Relaxed structures: Co2RhNi2Al5

Biaxial strain was applied to Co2RhNi2Al5 in the (010) plane. Positive strain is tensile. Indices refer to the conventional cell of the ordered crystal (Amm2). The atoms and the rest of the lattice relaxed, so that the only stress is the imposed one.

Co2RhNi2Al5 (Amm2), relaxed in r2SCAN (VASP):
{"group": "Amm2", "cell": {"a": 2.846, "b": 4.085, "c": 20.452}, "sites": [["Al", "2b", 0.5, 0, 0.1017], ["Al", "2b", 0.5, 0, 0.2991], ["Al", "2b", 0.5, 0, 0.496], ["Al", "2b", 0.5, 0, 0.7042], ["Al", "2b", 0.5, 0, 0.899], ["Co", "2a", 0, 0, 0.2016], ["Co", "2a", 0, 0, 0.8003], ["Ni", "2a", 0, 0, 0.0006], ["Ni", "2a", 0, 0, 0.3966], ["Rh", "2a", 0, 0, 0.6008]]}

Co2RhNi2Al5 (Amm2), -1% biaxial strain in the (010) plane, relaxed in r2SCAN (VASP):
{"group": "Amm2", "cell": {"a": 2.818, "b": 4.109, "c": 20.248}, "sites": [["Al", "2b", 0.5, 0, 0.1016], ["Al", "2b", 0.5, 0, 0.299], ["Al", "2b", 0.5, 0, 0.4959], ["Al", "2b", 0.5, 0, 0.7043], ["Al", "2b", 0.5, 0, 0.8991], ["Co", "2a", 0, 0, 0.2015], ["Co", "2a", 0, 0, 0.8005], ["Ni", "2a", 0, 0, 0.0006], ["Ni", "2a", 0, 0, 0.3967], ["Rh", "2a", 0, 0, 0.6007]]}

Co2RhNi2Al5 (Amm2), -1% biaxial strain in the (010) plane, relaxed in PBEsol (VASP):
{"group": "Amm2", "cell": {"a": 2.815, "b": 4.113, "c": 20.248}, "sites": [["Al", "2b", 0.5, 0, 0.1018], ["Al", "2b", 0.5, 0, 0.2989], ["Al", "2b", 0.5, 0, 0.496], ["Al", "2b", 0.5, 0, 0.7043], ["Al", "2b", 0.5, 0, 0.8991], ["Co", "2a", 0, 0, 0.2013], ["Co", "2a", 0, 0, 0.8006], ["Ni", "2a", 0, 0, 0.0006], ["Ni", "2a", 0, 0, 0.3969], ["Rh", "2a", 0, 0, 0.6005]]}

Co2RhNi2Al5 (Amm2), -0.5% biaxial strain in the (010) plane, relaxed in r2SCAN (VASP):
{"group": "Amm2", "cell": {"a": 2.832, "b": 4.097, "c": 20.35}, "sites": [["Al", "2b", 0.5, 0, 0.1017], ["Al", "2b", 0.5, 0, 0.2991], ["Al", "2b", 0.5, 0, 0.4959], ["Al", "2b", 0.5, 0, 0.7043], ["Al", "2b", 0.5, 0, 0.8991], ["Co", "2a", 0, 0, 0.2016], ["Co", "2a", 0, 0, 0.8004], ["Ni", "2a", 0, 0, 0.0006], ["Ni", "2a", 0, 0, 0.3967], ["Rh", "2a", 0, 0, 0.6007]]}

Co2RhNi2Al5 (Amm2), -0.5% biaxial strain in the (010) plane, relaxed in PBEsol (VASP):
{"group": "Amm2", "cell": {"a": 2.829, "b": 4.1, "c": 20.351}, "sites": [["Al", "2b", 0.5, 0, 0.1018], ["Al", "2b", 0.5, 0, 0.2989], ["Al", "2b", 0.5, 0, 0.496], ["Al", "2b", 0.5, 0, 0.7043], ["Al", "2b", 0.5, 0, 0.899], ["Co", "2a", 0, 0, 0.2013], ["Co", "2a", 0, 0, 0.8006], ["Ni", "2a", 0, 0, 0.0006], ["Ni", "2a", 0, 0, 0.3969], ["Rh", "2a", 0, 0, 0.6006]]}

Co2RhNi2Al5 (Amm2), +0.5% biaxial strain in the (010) plane, relaxed in r2SCAN (VASP):
{"group": "Amm2", "cell": {"a": 2.86, "b": 4.073, "c": 20.555}, "sites": [["Al", "2b", 0.5, 0, 0.1017], ["Al", "2b", 0.5, 0, 0.2991], ["Al", "2b", 0.5, 0, 0.496], ["Al", "2b", 0.5, 0, 0.7042], ["Al", "2b", 0.5, 0, 0.899], ["Co", "2a", 0, 0, 0.2017], ["Co", "2a", 0, 0, 0.8003], ["Ni", "2a", 0, 0, 0.0006], ["Ni", "2a", 0, 0, 0.3966], ["Rh", "2a", 0, 0, 0.6008]]}

Co2RhNi2Al5 (Amm2), +0.5% biaxial strain in the (010) plane, relaxed in PBEsol (VASP):
{"group": "Amm2", "cell": {"a": 2.857, "b": 4.075, "c": 20.555}, "sites": [["Al", "2b", 0.5, 0, 0.1018], ["Al", "2b", 0.5, 0, 0.2989], ["Al", "2b", 0.5, 0, 0.4961], ["Al", "2b", 0.5, 0, 0.7042], ["Al", "2b", 0.5, 0, 0.8989], ["Co", "2a", 0, 0, 0.2014], ["Co", "2a", 0, 0, 0.8005], ["Ni", "2a", 0, 0, 0.0006], ["Ni", "2a", 0, 0, 0.3969], ["Rh", "2a", 0, 0, 0.6006]]}

Co2RhNi2Al5 (Amm2), +1% biaxial strain in the (010) plane, relaxed in r2SCAN (VASP):
{"group": "Amm2", "cell": {"a": 2.875, "b": 4.061, "c": 20.657}, "sites": [["Al", "2b", 0.5, 0, 0.1017], ["Al", "2b", 0.5, 0, 0.2991], ["Al", "2b", 0.5, 0, 0.496], ["Al", "2b", 0.5, 0, 0.7042], ["Al", "2b", 0.5, 0, 0.8989], ["Co", "2a", 0, 0, 0.2018], ["Co", "2a", 0, 0, 0.8003], ["Ni", "2a", 0, 0, 0.0006], ["Ni", "2a", 0, 0, 0.3965], ["Rh", "2a", 0, 0, 0.6008]]}

Co2RhNi2Al5 (Amm2), +1% biaxial strain in the (010) plane, relaxed in PBEsol (VASP):
{"group": "Amm2", "cell": {"a": 2.871, "b": 4.062, "c": 20.658}, "sites": [["Al", "2b", 0.5, 0, 0.1019], ["Al", "2b", 0.5, 0, 0.299], ["Al", "2b", 0.5, 0, 0.4962], ["Al", "2b", 0.5, 0, 0.7042], ["Al", "2b", 0.5, 0, 0.8989], ["Co", "2a", 0, 0, 0.2015], ["Co", "2a", 0, 0, 0.8004], ["Ni", "2a", 0, 0, 0.0006], ["Ni", "2a", 0, 0, 0.3968], ["Rh", "2a", 0, 0, 0.6006]]}

Co2RhNi2Al5 (Amm2), +1% biaxial strain in the (010) plane, other dimensions held, relaxed in r2SCAN (VASP):
{"group": "Amm2", "cell": {"a": 2.875, "b": 4.085, "c": 20.657}, "sites": [["Al", "2b", 0.5, 0, 0.1017], ["Al", "2b", 0.5, 0, 0.2991], ["Al", "2b", 0.5, 0, 0.4961], ["Al", "2b", 0.5, 0, 0.7042], ["Al", "2b", 0.5, 0, 0.8989], ["Co", "2a", 0, 0, 0.2017], ["Co", "2a", 0, 0, 0.8002], ["Ni", "2a", 0, 0, 0.0007], ["Ni", "2a", 0, 0, 0.3965], ["Rh", "2a", 0, 0, 0.6008]]}

Co2RhNi2Al5 (Amm2), +1% biaxial strain in the (010) plane, other dimensions held, relaxed in PBEsol (VASP):
{"group": "Amm2", "cell": {"a": 2.871, "b": 4.088, "c": 20.658}, "sites": [["Al", "2b", 0.5, 0, 0.1019], ["Al", "2b", 0.5, 0, 0.2989], ["Al", "2b", 0.5, 0, 0.4962], ["Al", "2b", 0.5, 0, 0.7042], ["Al", "2b", 0.5, 0, 0.8989], ["Co", "2a", 0, 0, 0.2015], ["Co", "2a", 0, 0, 0.8004], ["Ni", "2a", 0, 0, 0.0006], ["Ni", "2a", 0, 0, 0.3968], ["Rh", "2a", 0, 0, 0.6006]]}
